Relaxed structures: Na2ZnGe2Se6

In Na2ZnGe2Se6, one Zn atom in 4 was replaced by Li, Cd or In. All runs used one cell of 44 atoms, in which the atoms and the lattice relaxed.

Na2ZnGe2Se6 (Fmmm), relaxed in r2SCAN:
{"group": "Fmmm", "cell": {"a": 11.119, "b": 11.123, "c": 18.85}, "sites": [["Ge", "8i", 0, 0, 0.0852], ["Ge", "8i", 0, 0, 0.4148], ["Na", "16j", 0.25, 0.25, 0.1208], ["Se", "8g", 0.1613, 0, 0], ["Se", "8h", 0, 0.1613, 0.5], ["Se", "16m", 0, 0.166, 0.1617], ["Se", "16n", 0.1661, 0, 0.3383], ["Zn", "8i", 0, 0, 0.25]]}

Na2ZnGe2Se6 (Fmmm), relaxed in HSE12:
{"group": "Fmmm", "cell": {"a": 11.182, "b": 11.185, "c": 18.917}, "sites": [["Ge", "8i", 0, 0, 0.0844], ["Ge", "8i", 0, 0, 0.4156], ["Na", "16j", 0.25, 0.25, 0.1239], ["Se", "8g", 0.1592, 0, 0.5], ["Se", "8h", 0, 0.1591, 0], ["Se", "16m", 0, 0.1642, 0.3393], ["Se", "16n", 0.1643, 0, 0.1607], ["Zn", "8i", 0, 0, 0.25]]}

Li substituting for Zn in Na2ZnGe2Se6 (Fmmm), 1 in 4, relaxed in r2SCAN:
44
Lattice="3.9219 -3.9219 9.4653 -3.9219 3.9219 9.4653 -7.8105 -7.8105 0" pbc="T T T"
Na -3.879 -3.889 2.219
Na -0.016 -0.026 2.219
Se -1.329 -2.577 2.979
Se -6.515 -5.2 3.067
Zn -7.819 -3.897 4.731
Zn -3.914 0.008 4.735
Se -5.197 -6.519 6.401
Se -9.118 -5.196 6.406
Se -6.519 -2.597 6.406
Se -2.613 -1.292 6.399
Se -1.329 -5.251 6.496
Se 1.346 -2.576 6.496
Na -3.882 -3.895 7.245
Na -0.011 -0.024 7.245
Ge 0.008 -3.914 7.844
Ge -3.897 -7.819 7.855
Ge -7.819 -3.897 7.858
Ge -3.914 0.008 7.857
Se -5.161 -9.083 9.465
Se -2.633 -6.555 9.465
Se -6.55 -5.165 9.463
Se 1.276 -5.182 9.474
Se -9.087 -2.628 9.463
Se -1.26 -2.645 9.474
Se -5.178 -1.256 9.457
Se -2.649 1.272 9.457
Ge -3.897 -7.819 11.083
Ge -7.819 -3.897 11.072
Ge 0.008 -3.914 11.064
Ge -3.914 0.008 11.104
Na -3.889 -3.879 11.684
Na -0.026 -0.016 11.684
Se -2.577 -1.329 12.445
Se -5.2 -6.515 12.532
Se -9.119 -5.198 12.521
Se -1.291 -5.212 12.528
Se -6.518 -2.596 12.521
Se 1.307 -2.615 12.528
Zn -7.819 -3.897 14.195
Li -3.914 0.008 14.188
Se -6.519 -5.197 15.866
Se -1.292 -2.613 15.865
Na -3.895 -3.882 16.71
Na -0.024 -0.011 16.71

Li substituting for Zn in Na2ZnGe2Se6 (Fmmm), 1 in 4, relaxed in PBEsol:
44
Lattice="3.8453 -3.8453 9.3516 -3.8453 3.8453 9.3516 -7.6715 -7.6715 0" pbc="T T T"
Na -3.816 -3.819 2.088
Na -0.017 -0.02 2.088
Se -6.361 -5.146 3.043
Se -1.347 -2.489 2.969
Li 0.005 -3.841 4.676
Zn -3.841 0.005 4.681
Se -5.143 -6.364 6.305
Se -8.988 -5.143 6.308
Se -6.365 -2.519 6.308
Se -2.53 -1.306 6.311
Se -1.348 -5.193 6.396
Se 1.357 -2.488 6.396
Na -3.815 -3.828 7.261
Na -0.008 -0.02 7.261
Ge -3.831 -7.676 7.748
Ge -7.676 -3.831 7.747
Ge 0.005 -3.841 7.729
Ge -3.841 0.005 7.76
Se -5.11 -8.955 9.346
Se -2.552 -6.397 9.346
Se -6.395 -5.112 9.346
Se -8.958 -2.55 9.346
Se 1.284 -5.12 9.356
Se -1.275 -2.561 9.356
Se -5.117 -1.272 9.356
Se -2.564 1.281 9.356
Ge -7.676 -3.831 10.949
Ge 0.005 -3.841 10.941
Ge -3.831 -7.676 10.953
Ge -3.841 0.005 10.996
Na -3.819 -3.816 11.44
Na -0.02 -0.017 11.44
Se -2.489 -1.347 12.32
Se -5.146 -6.361 12.395
Se -1.305 -5.151 12.396
Se -8.989 -5.143 12.387
Se -6.364 -2.519 12.387
Se 1.315 -2.53 12.396
Zn -3.831 -7.676 14.022
Zn -7.676 -3.831 14.022
Se -6.364 -5.143 15.656
Se -1.306 -2.53 15.663
Na -3.828 -3.815 16.612
Na -0.02 -0.008 16.612

Li substituting for Zn in Na2ZnGe2Se6 (Fmmm), 1 in 4, relaxed in HSE06:
44
Lattice="3.9502 -3.9502 9.5165 -3.9502 3.9502 9.5165 -7.8796 -7.8796 0" pbc="T T T"
Na -3.913 -3.928 2.305
Na -0.012 -0.027 2.305
Se -1.322 -2.618 2.97
Se -6.586 -5.234 3.059
Li 0.005 -3.945 4.76
Zn -3.945 0.005 4.767
Se -5.231 -6.588 6.446
Se -9.182 -5.231 6.455
Se -6.588 -2.638 6.455
Se -2.644 -1.295 6.452
Se -1.323 -5.274 6.563
Se 1.334 -2.617 6.563
Na -3.922 -3.931 7.212
Na -0.009 -0.017 7.212
Ge -3.935 -7.885 7.903
Ge -7.885 -3.935 7.909
Ge 0.005 -3.945 7.926
Ge -3.945 0.005 7.905
Se -5.193 -9.144 9.508
Se -2.676 -6.626 9.508
Se -6.623 -5.197 9.51
Se -9.147 -2.672 9.51
Se -5.206 -1.256 9.495
Se -2.684 1.266 9.495
Se 1.268 -5.208 9.552
Se -1.257 -2.682 9.552
Ge -3.935 -7.885 11.122
Ge -7.885 -3.935 11.114
Ge 0.005 -3.945 11.136
Ge -3.945 0.005 11.123
Na -3.928 -3.913 11.821
Na -0.027 -0.012 11.821
Se -2.618 -1.322 12.486
Se -5.234 -6.586 12.575
Se -9.183 -5.233 12.564
Se -1.293 -5.243 12.592
Se -6.587 -2.636 12.564
Se 1.304 -2.647 12.592
Zn -3.935 -7.885 14.268
Zn -7.885 -3.935 14.265
Se -6.588 -5.231 15.963
Se -1.295 -2.644 15.968
Na -3.931 -3.922 16.729
Na -0.017 -0.009 16.729

Cd substituting for Zn in Na2ZnGe2Se6 (Fmmm), 1 in 4, relaxed in r2SCAN:
44
Lattice="3.9348 -3.9348 9.5267 -3.9348 3.9348 9.5267 -7.8699 -7.8699 0" pbc="T T T"
Na -7.86 -7.839 2.272
Na -3.966 -3.945 2.272
Se -1.342 -2.593 2.891
Se -6.568 -5.237 3.103
Zn -3.935 -7.87 4.784
Zn -7.87 -3.935 4.78
Se -2.625 -1.309 6.406
Se -5.233 -6.572 6.478
Se -9.167 -5.232 6.462
Se -6.573 -2.638 6.462
Se -1.349 -5.284 6.6
Se 1.349 -2.586 6.6
Na -3.951 -3.92 7.258
Na -0.015 0.016 7.258
Ge -3.935 0 7.84
Ge -3.935 -7.87 7.941
Ge -7.87 -3.935 7.923
Ge 0 -3.935 7.968
Se -5.206 -1.271 9.441
Se -2.664 1.271 9.441
Se -6.605 -5.199 9.543
Se -9.134 -2.671 9.543
Se -5.198 -9.133 9.563
Se -2.672 -6.607 9.563
Se 1.27 -5.205 9.556
Se -1.27 -2.665 9.556
Ge -3.935 0 11.037
Ge -3.935 -7.87 11.175
Ge -7.87 -3.935 11.162
Ge 0 -3.935 11.16
Na -7.839 -7.86 11.799
Na -3.945 -3.966 11.799
Se -2.593 -1.342 12.417
Se -5.237 -6.568 12.629
Se -9.171 -5.236 12.616
Se -1.305 -5.24 12.606
Se -6.569 -2.634 12.616
Se 1.305 -2.63 12.606
Zn 0 -3.935 14.269
Cd -3.935 0 14.276
Se -1.309 -2.625 15.933
Se -6.572 -5.233 16.005
Na -3.92 -3.951 16.784
Na 0.016 -0.015 16.784

Cd substituting for Zn in Na2ZnGe2Se6 (Fmmm), 1 in 4, relaxed in PBEsol:
44
Lattice="3.8688 -3.8688 9.4161 -3.8688 3.8688 9.4161 -7.7398 -7.7398 0" pbc="T T T"
Na -7.726 -7.708 2.159
Na -3.901 -3.883 2.159
Se -1.353 -2.517 2.875
Se -6.427 -5.183 3.079
Zn -3.87 -7.739 4.725
Zn -7.739 -3.87 4.721
Se -2.55 -1.32 6.322
Se -5.178 -6.432 6.386
Se -9.047 -5.178 6.37
Se -6.431 -2.563 6.37
Se -1.36 -5.229 6.51
Se 1.359 -2.51 6.51
Na -3.886 -3.853 7.261
Na -0.017 0.016 7.261
Ge -3.869 -0.001 7.743
Ge -3.87 -7.739 7.838
Ge -7.739 -3.87 7.82
Ge -0.001 -3.869 7.869
Se -5.154 -1.285 9.334
Se -2.585 1.284 9.334
Se -5.147 -9.016 9.448
Se -2.593 -6.462 9.448
Se 1.283 -5.153 9.449
Se -6.461 -5.148 9.428
Se -9.017 -2.592 9.428
Se -1.284 -2.586 9.449
Ge -3.869 -0.001 10.92
Ge -7.739 -3.87 11.038
Ge -0.001 -3.869 11.043
Ge -3.87 -7.739 11.052
Na -7.708 -7.726 11.575
Na -3.883 -3.901 11.575
Se -2.517 -1.353 12.291
Se -5.183 -6.427 12.495
Se -9.049 -5.181 12.481
Se -1.317 -5.186 12.476
Se -6.429 -2.56 12.481
Se 1.316 -2.553 12.476
Zn -0.001 -3.869 14.107
Cd -3.869 -0.001 14.113
Se -1.32 -2.55 15.738
Se -6.432 -5.178 15.802
Na -3.853 -3.886 16.677
Na 0.016 -0.017 16.677

Cd substituting for Zn in Na2ZnGe2Se6 (Fmmm), 1 in 4, relaxed in HSE12:
44
Lattice="3.9597 -3.9597 9.5545 -3.9597 3.9597 9.5545 -7.9132 -7.9132 0" pbc="T T T"
Na -7.906 -7.887 2.339
Na -3.983 -3.964 2.339
Se -1.33 -2.626 2.891
Se -6.62 -5.25 3.09
Zn -3.955 -7.915 4.796
Zn -7.915 -3.955 4.792
Se -2.656 -1.301 6.445
Se -5.246 -6.624 6.512
Se -9.205 -5.246 6.501
Se -6.624 -2.664 6.501
Se -1.336 -5.296 6.631
Se 1.339 -2.621 6.631
Na -7.925 -7.899 7.217
Na -3.971 -3.944 7.217
Ge -3.958 0.002 7.879
Ge -3.955 -7.915 7.974
Ge -7.915 -3.955 7.96
Ge 0.002 -3.958 8.008
Se -5.219 -1.26 9.47
Se -2.697 1.263 9.47
Se -5.209 -9.169 9.586
Se -2.701 -6.661 9.586
Se -6.66 -5.209 9.57
Se 1.262 -5.219 9.589
Se -9.169 -2.701 9.57
Se -1.259 -2.698 9.589
Ge -3.958 0.002 11.059
Ge -3.955 -7.915 11.189
Ge -7.915 -3.955 11.179
Ge 0.002 -3.958 11.183
Na -7.887 -7.906 11.894
Na -3.964 -3.983 11.894
Se -2.626 -1.33 12.446
Se -5.25 -6.62 12.644
Se -1.298 -5.257 12.626
Se -9.208 -5.249 12.632
Se -6.621 -2.661 12.632
Se 1.301 -2.659 12.626
Zn 0.002 -3.958 14.312
Cd -3.958 0.002 14.318
Se -1.301 -2.656 15.999
Se -6.624 -5.246 16.067
Na -7.899 -7.925 16.771
Na -3.944 -3.971 16.771

Cd substituting for Zn in Na2ZnGe2Se6 (Fmmm), 1 in 4, relaxed in HSE06:
44
Lattice="3.9675 -3.9675 9.5695 -3.9675 3.9675 9.5695 -7.9347 -7.9347 0" pbc="T T T"
Na -7.927 -7.908 2.348
Na -3.994 -3.975 2.348
Se -1.336 -2.632 2.895
Se -6.637 -5.266 3.096
Zn -3.967 -7.935 4.804
Zn -7.935 -3.967 4.8
Se -5.262 -6.64 6.521
Se -9.229 -5.261 6.509
Se -6.641 -2.673 6.509
Se -2.661 -1.306 6.453
Se -1.341 -5.309 6.641
Se 1.341 -2.626 6.641
Na -7.947 -7.92 7.224
Na -3.982 -3.955 7.224
Ge -3.967 0 7.89
Ge -3.967 -7.935 7.986
Ge -7.935 -3.967 7.973
Ge 0 -3.967 8.022
Se -5.233 -1.266 9.483
Se -2.702 1.266 9.483
Se -5.226 -9.193 9.6
Se -2.709 -6.676 9.6
Se -6.676 -5.226 9.585
Se 1.265 -5.233 9.606
Se -9.194 -2.708 9.585
Se -1.265 -2.702 9.606
Ge -3.967 0 11.074
Ge -3.967 -7.935 11.206
Ge -7.935 -3.967 11.198
Ge 0 -3.967 11.202
Na -7.908 -7.927 11.917
Na -3.975 -3.994 11.917
Se -2.632 -1.336 12.464
Se -1.303 -5.27 12.648
Se 1.303 -2.665 12.648
Se -5.266 -6.637 12.665
Se -9.232 -5.264 12.655
Se -6.638 -2.67 12.655
Zn 0 -3.967 14.335
Cd -3.967 0 14.341
Se -1.306 -2.661 16.022
Se -6.64 -5.262 16.091
Na -7.92 -7.947 16.794
Na -3.955 -3.982 16.794

In substituting for Zn in Na2ZnGe2Se6 (Fmmm), 1 in 4, relaxed in r2SCAN:
44
Lattice="3.9293 -3.9293 9.5103 -3.9293 3.9293 9.5103 -7.8595 -7.8595 0" pbc="T T T"
Na -7.838 -7.795 2.219
Na -3.994 -3.951 2.219
Se -1.342 -2.588 2.945
Se -6.555 -5.234 3.092
Zn -3.93 -7.859 4.77
Zn -7.859 -3.93 4.76
In 0 -3.93 4.755
Se -9.158 -5.229 6.44
Se -6.56 -2.631 6.44
Se -2.615 -1.314 6.396
Se -5.231 -6.559 6.452
Se -1.35 -5.279 6.547
Se 1.349 -2.58 6.547
Na -7.882 -7.81 7.274
Na -3.979 -3.907 7.274
Ge -3.93 0 7.836
Ge -3.93 -7.859 7.917
Ge -7.859 -3.93 7.901
Ge 0 -3.93 8.009
Se -5.224 -1.295 9.435
Se -2.635 1.295 9.435
Se -5.212 -9.141 9.522
Se -2.648 -6.577 9.522
Se -6.588 -5.202 9.519
Se -9.131 -2.658 9.519
Se 1.3 -5.229 9.58
Se -1.3 -2.63 9.58
Ge -3.93 0 10.997
Ge -3.93 -7.859 11.138
Ge -7.859 -3.93 11.137
Ge 0 -3.93 11.164
Na -7.795 -7.838 11.729
Na -3.951 -3.994 11.729
Se -2.588 -1.342 12.456
Se -5.234 -6.555 12.602
Se -9.163 -5.234 12.595
Se -1.31 -5.239 12.602
Se -6.556 -2.626 12.595
Se 1.31 -2.62 12.602
Zn 0 -3.93 14.255
Se -1.314 -2.615 15.906
Se -6.559 -5.231 15.962
Na -7.81 -7.882 16.785
Na -3.907 -3.979 16.785

In substituting for Zn in Na2ZnGe2Se6 (Fmmm), 1 in 4, relaxed in PBEsol:
44
Lattice="3.8622 -3.8622 9.4051 -3.8622 3.8622 9.4051 -7.7268 -7.7268 0" pbc="T T T"
Na -7.7 -7.666 2.109
Na -3.924 -3.89 2.109
Se -1.353 -2.51 2.912
Se -6.411 -5.179 3.073
Zn -3.864 -7.726 4.714
Zn -7.726 -3.864 4.706
In -0.001 -3.863 4.703
Se -2.537 -1.326 6.308
Se -5.174 -6.416 6.365
Se -9.036 -5.174 6.352
Se -6.416 -2.554 6.352
Se -1.36 -5.222 6.48
Se 1.359 -2.503 6.48
Na -7.752 -7.68 7.286
Na -3.911 -3.838 7.286
Ge -3.863 -0.001 7.736
Ge -3.864 -7.726 7.82
Ge -7.726 -3.864 7.803
Ge -0.001 -3.863 7.918
Se -5.172 -1.31 9.323
Se -2.553 1.309 9.323
Se -5.161 -9.023 9.414
Se -2.568 -6.43 9.414
Se -6.44 -5.15 9.412
Se -9.012 -2.578 9.412
Se 1.31 -5.173 9.477
Se -1.311 -2.553 9.477
Ge -3.863 -0.001 10.874
Ge -3.864 -7.726 11.023
Ge -7.726 -3.864 11.019
Ge -0.001 -3.863 11.056
Na -7.666 -7.7 11.514
Na -3.89 -3.924 11.514
Se -2.51 -1.353 12.317
Se -5.179 -6.411 12.478
Se -9.039 -5.177 12.468
Se -1.322 -5.184 12.479
Se -6.413 -2.551 12.468
Se 1.321 -2.541 12.479
Zn -0.001 -3.863 14.098
Se -1.326 -2.537 15.713
Se -6.416 -5.174 15.77
Na -7.68 -7.752 16.691
Na -3.838 -3.911 16.691
